Computed properties of In4PSb3 (Cm)

The starting structure is that of InSb (F-43m), with 1/4 of the Sb replaced by P in one ordered arrangement.

Method
We optimised the atoms and lattice with plane-wave PBEsol in VASP, keeping the symmetry. We then ran LAK (VASP) on the result. For comparison we relaxed it with the machine-learned potential PET-MAD-S 1.6.

Computing times, on virtual CPUs of a shared server
Method | k-points | One run
PBEsol (VASP) | 10×10×5 | 3.9 min on 12 CPUs
LAK (VASP) | 10×10×5 | 7.1 min on 16 CPUs
PET-MAD-S 1.6 | n/a | under 1 s on 1 CPU
One run is the wall time to compute the 8-atom cell from scratch, at fixed geometry with those k-points, plus any analysis of its bands, orbitals and charges, which differs between methods.

The formation energy's elemental references include orthorhombic P.

Structure
data_In4PSb3
_symmetry_space_group_name_H-M 'Cm'
_symmetry_Int_Tables_number 8
_cell_length_a 14.903
_cell_length_b 4.493
_cell_length_c 7.791
_cell_angle_alpha 90
_cell_angle_beta 100.07
_cell_angle_gamma 90
loop_
_atom_site_label
_atom_site_fract_x
_atom_site_fract_y
_atom_site_fract_z
P1 0.4394 0 0.815
In1 0.9935 0 0.979
In2 0.7452 0 0.2498
In3 0.496 0 0.52
In4 0.2653 0 0.7521
Sb1 0.1853 0 0.0516
Sb2 0.9366 0 0.3116
Sb3 0.6886 0 0.571

Properties
Property | Method and value
Band gap (eV) | PBEsol gives 0.00, LAK gives 0.20
Formation energy (eV/atom) | PBEsol gives −0.081, PET-MAD-S 1.6 gives −0.241
Volume per atom (Å³) | PBEsol gives 32.10, PET-MAD-S 1.6 gives 32.41
Bulk modulus (GPa) | PET-MAD-S 1.6 gives 47

It has no band gap in PBEsol.

Stability
At 0 K, PET-MAD-S 1.6 finds no imaginary vibration in a supercell of 64 atoms.